Relaxed structures: CdP2

In CdP2, one Cd atom in 16 was replaced by Sc or Ir. All runs used one cell of 48 atoms, in which the atoms and the lattice relaxed.

Sc substituting for Cd in CdP2 (Pna21), 1 in 16, spin-polarized, relaxed in r2SCAN:
48
Lattice="-0.001 -10.8847 -0.0007 9.9537 -5.4414 0.0246 0.0272 5.4431 10.39" pbc="T T T"
Cd 1.504 -11.413 0.008
P 8.735 -13.942 0.822
P 3.781 -10.567 0.819
P 8.738 -8.452 0.849
P 3.847 -5.154 0.862
P 9.954 -12.362 1.744
P 4.912 -12.122 1.833
P 9.894 -6.922 1.861
P 4.973 -6.684 1.886
Cd 8.476 -10.376 2.594
Cd 3.48 -8.713 2.622
Cd 8.449 -4.883 2.623
Cd 3.47 -3.278 2.63
P 6.188 -11.219 3.403
P 1.203 -7.82 3.357
P 1.197 -2.409 3.398
P 6.211 -5.763 3.466
P 5.065 -9.666 4.433
P 0.068 -3.962 4.413
P 0.094 1.502 4.398
P 5.054 -4.217 4.456
Cd 6.5 -7.632 5.239
Cd 1.534 -5.99 5.161
Cd 6.503 -2.175 5.219
Cd 1.528 -0.551 5.186
P 8.77 -8.493 6.015
P 3.784 -5.131 6.02
P 8.786 -3.039 6
P 3.793 0.315 6.004
P 9.909 -12.368 7.012
P 9.913 -6.944 7.036
P 4.912 -6.678 7.049
P 4.907 -1.239 7.038
Cd 8.448 -10.35 7.796
Cd 8.458 -4.908 7.783
Cd 3.447 -3.281 7.819
Cd 3.469 2.159 7.814
P 6.185 -5.754 8.604
P 1.182 -2.401 8.615
P 6.185 -0.33 8.593
P 1.201 3.071 8.584
P 5.058 -4.205 9.631
P 0.04 -3.982 9.614
P 5.071 1.222 9.633
P 0.045 1.549 9.608
Sc 1.593 -0.421 10.308
Cd 6.519 -7.61 10.388
Cd 6.514 -2.164 10.399

Sc substituting for Cd in CdP2 (Pna21), 1 in 16, spin-polarized, relaxed in PBEsol:
48
Lattice="0.0021 -10.7872 -0.0022 9.8792 -5.3955 0.0292 0.0313 5.3958 10.2989" pbc="T T T"
Cd 1.5 -11.31 0.007
P 8.66 -13.822 0.821
P 3.743 -10.466 0.82
P 8.657 -8.388 0.853
P 3.822 -5.101 0.873
P 0.018 -6.838 1.677
P 4.88 -12.033 1.813
P 9.819 -6.845 1.842
P 4.947 -6.644 1.876
Cd 8.421 -10.293 2.569
Cd 3.454 -8.636 2.6
Cd 8.385 -4.838 2.605
Cd 3.439 -3.249 2.613
P 1.212 -7.733 3.324
P 6.162 -11.132 3.378
P 1.199 -2.376 3.372
P 6.183 -5.722 3.454
P 5.032 -9.567 4.387
P 5.017 -4.165 4.417
P 0.067 -3.943 4.365
P 0.097 1.477 4.35
Cd 1.531 -5.931 5.112
Cd 1.521 -0.541 5.137
Cd 6.452 -7.569 5.204
Cd 6.458 -2.158 5.18
P 8.694 -8.43 5.969
P 3.744 -5.075 5.979
P 8.711 -3.024 5.955
P 3.754 0.32 5.958
P 9.843 -12.243 6.944
P 9.844 -6.868 6.968
P 4.872 -6.637 6.989
P 4.871 -1.244 6.975
Cd 8.389 -10.264 7.728
Cd 8.399 -4.869 7.72
Cd 3.42 -3.248 7.759
Cd 3.435 2.129 7.758
P 6.153 -5.711 8.534
P 1.181 -2.372 8.541
P 6.154 -0.339 8.525
P 1.204 3.056 8.515
P 5.024 -4.151 9.544
P 0.041 -3.964 9.524
P 5.041 1.226 9.549
P 0.043 1.523 9.519
Sc 1.613 -0.402 10.195
Cd 6.48 -7.538 10.297
Cd 6.471 -2.147 10.311

Ir substituting for Cd in CdP2 (Pna21), 1 in 16, relaxed in r2SCAN:
48
Lattice="-0.111 -10.8102 0.0271 9.8171 -5.3043 0.0183 0.0607 5.3791 10.316" pbc="T T T"
Cd 1.383 -11.356 0.034
Ir 1.456 -5.939 0.055
P 3.534 -5.064 0.715
P 3.627 -10.454 0.832
P 8.709 -8.459 0.766
P 8.526 -13.774 0.851
P 0.02 -6.835 1.598
P 4.738 -12.013 1.837
P 9.716 -6.841 1.804
P 4.765 -6.56 1.771
Cd 8.316 -10.243 2.58
Cd 3.379 -8.586 2.59
Cd 8.28 -4.795 2.595
Cd 3.358 -3.219 2.551
P 6.055 -11.124 3.372
P 1.114 -7.768 3.352
P 5.997 -5.642 3.365
P 1.12 -2.403 3.399
P 0.1 1.473 4.336
P 4.961 -9.553 4.398
P 4.886 -4.103 4.42
P -0.009 -3.943 4.43
Cd 6.349 -7.478 5.168
Cd 1.432 -5.978 5.202
Cd 6.421 -2.135 5.163
Cd 1.533 -0.557 5.153
P 3.782 0.365 5.916
P 8.606 -8.313 6.045
P 3.626 -4.968 6.032
P 8.681 -2.965 5.966
P 9.789 -6.777 7.014
P 4.773 -6.538 6.99
P 4.874 -1.179 6.979
P 9.703 -12.262 7.073
Cd 3.391 -8.612 7.723
Cd 8.313 -4.783 7.742
Cd 8.254 -10.2 7.79
Cd 3.348 -3.066 7.901
P 6.069 -5.675 8.551
P 6.116 -0.28 8.558
P 1.274 2.941 8.58
P 1.088 -2.167 8.848
P 0.255 1.206 9.537
P 4.959 -4.145 9.607
P -0.019 -3.958 9.592
P 4.981 1.262 9.567
Cd 6.363 -7.537 10.325
Cd 6.483 -2.156 10.324

Ir substituting for Cd in CdP2 (Pna21), 1 in 16, relaxed in PBEsol:
48
Lattice="-0.1162 -10.7192 0.0276 9.7393 -5.2541 0.027 0.0721 5.3331 10.2312" pbc="T T T"
Cd 1.37 -11.257 0.038
Ir 1.467 -5.896 0.039
P 3.498 -4.999 0.734
P 3.58 -10.352 0.835
P 8.63 -8.385 0.771
P 8.447 -13.658 0.861
P 0.03 -6.763 1.578
P 4.701 -11.92 1.82
P 9.641 -6.759 1.795
P 4.737 -6.512 1.758
Cd 3.34 -3.177 2.544
Cd 8.251 -10.152 2.562
Cd 3.354 -8.503 2.572
Cd 8.216 -4.746 2.586
P 1.114 -7.693 3.331
P 6.021 -11.034 3.352
P 5.968 -5.599 3.353
P 1.123 -2.373 3.377
P 0.107 1.442 4.298
P 4.918 -9.455 4.36
P 4.852 -4.049 4.391
P -0.008 -3.929 4.383
Cd 6.296 -7.415 5.133
Cd 6.38 -2.111 5.127
Cd 1.525 -0.557 5.118
Cd 1.424 -5.927 5.164
P 8.606 -2.945 5.931
P 3.741 0.373 5.876
P 8.519 -8.255 6.002
P 3.586 -4.912 5.996
P 4.737 -6.493 6.935
P 4.836 -1.183 6.921
P 9.627 -12.137 7.017
P 9.707 -6.711 6.957
Cd 8.18 -10.116 7.73
Cd 3.364 -8.535 7.666
Cd 8.252 -4.735 7.694
Cd 3.318 -3.04 7.839
P 6.038 -5.633 8.491
P 6.082 -0.289 8.497
P 1.28 2.93 8.516
P 1.082 -2.166 8.762
P 4.923 -4.09 9.527
P -0.023 -3.953 9.505
P 0.268 1.182 9.454
P 4.951 1.269 9.489
Cd 6.325 -7.474 10.244
Cd 6.448 -2.141 10.244
